Relaxed structures: Zr4TaN4

In Zr4TaN4, every Ta atom was replaced by Mo, Ru or W. Each began in the structure of Zr4TaN4, and the atoms and the lattice relaxed within its symmetry.

Zr4TaN4 (I4/m), relaxed in SOGGA (VASP):
{"group": "I4/m", "cell": {"a": 7.03, "c": 4.594}, "sites": [["N", "8h", 0.0977, 0.7052, 0], ["Ta", "2a", 0, 0, 0], ["Zr", "8h", 0.1009, 0.6969, 0.5]]}

Zr4TaN4 (I4/m), relaxed in SCAN (VASP):
{"group": "I4/m", "cell": {"a": 7.08, "c": 4.627}, "sites": [["N", "8h", 0.0973, 0.7043, 0], ["Ta", "2a", 0, 0, 0], ["Zr", "8h", 0.0996, 0.6988, 0.5]]}

Zr4MoN4 (I4/m), relaxed in SOGGA (VASP):
{"group": "I4/m", "cell": {"a": 6.997, "c": 4.547}, "sites": [["Mo", "2a", 0, 0, 0], ["N", "8h", 0.0981, 0.7026, 0], ["Zr", "8h", 0.1014, 0.6988, 0.5]]}

Zr4MoN4 (I4/m), relaxed in SCAN (VASP):
{"group": "I4/m", "cell": {"a": 7.063, "c": 4.581}, "sites": [["Mo", "2a", 0, 0, 0], ["N", "8h", 0.099, 0.6988, 0], ["Zr", "8h", 0.102, 0.7, 0.5]]}

Zr4RuN4 (I4/m), relaxed in r2SCAN (VASP):
{"group": "I4/m", "cell": {"a": 7.127, "c": 4.537}, "sites": [["N", "8h", 0.1008, 0.697, 0], ["Ru", "2a", 0, 0, 0], ["Zr", "8h", 0.1128, 0.6938, 0.5]]}

Zr4RuN4 (I4/m), relaxed in PBEsol (VASP):
{"group": "I4/m", "cell": {"a": 7.058, "c": 4.509}, "sites": [["N", "8h", 0.0996, 0.7002, 0], ["Ru", "2a", 0, 0, 0], ["Zr", "8h", 0.111, 0.6939, 0.5]]}
